Relaxed structures: CdTe

Biaxial strain was applied to CdTe in the (001) plane. Positive strain is tensile. The atoms and the rest of the lattice relaxed, so that the only stress is the imposed one.

CdTe (F-43m), -2% biaxial strain in the (001) plane, relaxed in PBEsol (Quantum ESPRESSO):
{"group": "I-4m2", "cell": {"a": 4.499, "c": 6.666}, "sites": [["Cd", "2a", 0, 0, 0], ["Te", "2d", 0, 0.5, 0.75]]}

CdTe (F-43m), -2% biaxial strain in the (001) plane, relaxed in LDA (GPAW):
{"group": "I-4m2", "cell": {"a": 4.428, "c": 6.56}, "sites": [["Cd", "2a", 0, 0, 0], ["Te", "2d", 0, 0.5, 0.75]]}

CdTe (F-43m), -2% biaxial strain in the (001) plane, relaxed in LAK (VASP):
{"group": "I-4m2", "cell": {"a": 4.641, "c": 6.865}, "sites": [["Cd", "2a", 0, 0, 0], ["Te", "2d", 0, 0.5, 0.75]]}

CdTe (F-43m), -1% biaxial strain in the (001) plane, relaxed in PBEsol (Quantum ESPRESSO):
{"group": "I-4m2", "cell": {"a": 4.545, "c": 6.58}, "sites": [["Cd", "2a", 0, 0, 0], ["Te", "2d", 0, 0.5, 0.75]]}

CdTe (F-43m), -1% biaxial strain in the (001) plane, relaxed in LDA (GPAW):
{"group": "I-4m2", "cell": {"a": 4.473, "c": 6.475}, "sites": [["Cd", "2a", 0, 0, 0], ["Te", "2d", 0, 0.5, 0.75]]}

CdTe (F-43m), -1% biaxial strain in the (001) plane, relaxed in LAK (VASP):
{"group": "I-4m2", "cell": {"a": 4.688, "c": 6.78}, "sites": [["Cd", "2a", 0, 0, 0], ["Te", "2d", 0, 0.5, 0.75]]}

CdTe (F-43m), +1% biaxial strain in the (001) plane, relaxed in LAK (VASP):
{"group": "I-4m2", "cell": {"a": 4.783, "c": 6.612}, "sites": [["Cd", "2a", 0, 0, 0], ["Te", "2c", 0, 0.5, 0.25]]}

CdTe (F-43m), +2% biaxial strain in the (001) plane, relaxed in LAK (VASP):
{"group": "I-4m2", "cell": {"a": 4.83, "c": 6.521}, "sites": [["Cd", "2a", 0, 0, 0], ["Te", "2c", 0, 0.5, 0.25]]}

CdTe (F-43m), +2% biaxial strain in the (001) plane, other dimensions held, relaxed in PBEsol (Quantum ESPRESSO):
{"group": "I-4m2", "cell": {"a": 4.683, "c": 6.492}, "sites": [["Cd", "2a", 0, 0, 0], ["Te", "2c", 0, 0.5, 0.25]]}

CdTe (F-43m), +2% biaxial strain in the (001) plane, other dimensions held, relaxed in LDA (GPAW):
{"group": "I-4m2", "cell": {"a": 4.608, "c": 6.389}, "sites": [["Cd", "2a", 0, 0, 0], ["Te", "2d", 0, 0.5, 0.75]]}

CdTe (F-43m), +2% biaxial strain in the (001) plane, other dimensions held, relaxed in LAK (VASP):
{"group": "I-4m2", "cell": {"a": 4.83, "c": 6.697}, "sites": [["Cd", "2a", 0, 0, 0], ["Te", "2c", 0, 0.5, 0.25]]}
